Crystal record: CdZn4O5 (I-4)

The starting structure is that of ZnO (F-43m), with 1/5 of the Zn replaced by Cd in one ordered arrangement.

How was it computed?
We optimised the atoms and lattice with plane-wave r2SCAN in VASP, keeping the symmetry. We then ran the hybrid HSE06 (VASP) on the result. For comparison we relaxed it with PBEsol (VASP).

Computing times, on virtual CPUs of a shared Intel Xeon server
Method | k-points | One run
r2SCAN (VASP) | 7×7×7 | 3 min on 6 CPUs
PBEsol (VASP) | 7×7×7 | 1.8 min on 2 CPUs
SCAN (VASP) | 7×7×7 | 12 min on 2 CPUs
Hartree-Fock (VASP) | 3×3×3 | 14 min on 8 CPUs
HSE06 (VASP) | 4×4×4 | 8.8 min on 16 CPUs
One run is the wall time to compute the 10-atom cell from scratch, at fixed geometry with those k-points, plus any analysis of its bands, orbitals and charges, which differs between methods. Semilocal runs correct the energies, forces and stresses of Hartree-Fock (VASP) for a coarse k-mesh, and a single run's time leaves them out.

Optical values are for the mean permittivity over polarisations, from direct transitions, broadened by 0.1 eV or more, and lack excitons, local fields and phonons. They have a k-mesh of their own (10×10×10), which can leave them a few per cent off. The onset of absorption is not the band gap. In tests on known crystals, it was typically 23% too low in PBEsol and 8% too low in r2SCAN. For HSE06 they come from the transitions of r2SCAN, all moved by the difference between the direct gaps, which can jump by a few tenths of an eV where that gap changes its k-point or its bands. In tests on transparent crystals, the index at 589 nm was typically 11% too high in PBEsol and 6% too high in r2SCAN, and 3 or 4% off with the hybrid HSE06.

Where are the atoms?
The crystal is tetragonal (I-4). Its primitive cell in POSCAR format:
CdZn4O5
1.0
-3.6758 3.6758 2.3425
3.6758 -3.6758 2.3425
3.6758 3.6758 -2.3425
O Zn Cd
5 4 1
Direct
0.585 0.1897 0.8259
0.2409 0.415 0.6047
0.8103 0.6362 0.3953
0.3638 0.7591 0.1741
0 0 0
0.9443 0.6513 0.0961
0.5552 0.8483 0.9039
0.1517 0.0557 0.707
0.3487 0.4448 0.293
0.75 0.25 0.5

What does the calculation predict?
Property | r2SCAN | HSE06 | PBEsol
Band gap (eV) | 0.76 | 1.95 | 0.27
Formation energy (eV/atom) | −1.549 | n/a | −1.381
Volume per atom (Å³) | 12.66 | n/a | 12.61
Onset of strong absorption (10 per μm), in eV | 2.60 | n/a | 2.08
Reflectance at 589 nm (%) | 13.0 | 17.6 | 14.5

In r2SCAN the gap is direct; the valence edge is mainly O p and Zn d; the conduction edge is mainly Zn s and O s. Hartree-Fock typically makes a semiconductor's gap 5.9 eV too wide. Hartree-Fock in the program VASP disagrees on the band gap, giving 10.41 eV.

What is known of its stability?
At 0 K, the machine-learned potential MACE-MPA-0 finds no imaginary vibration in a supercell of 80 atoms.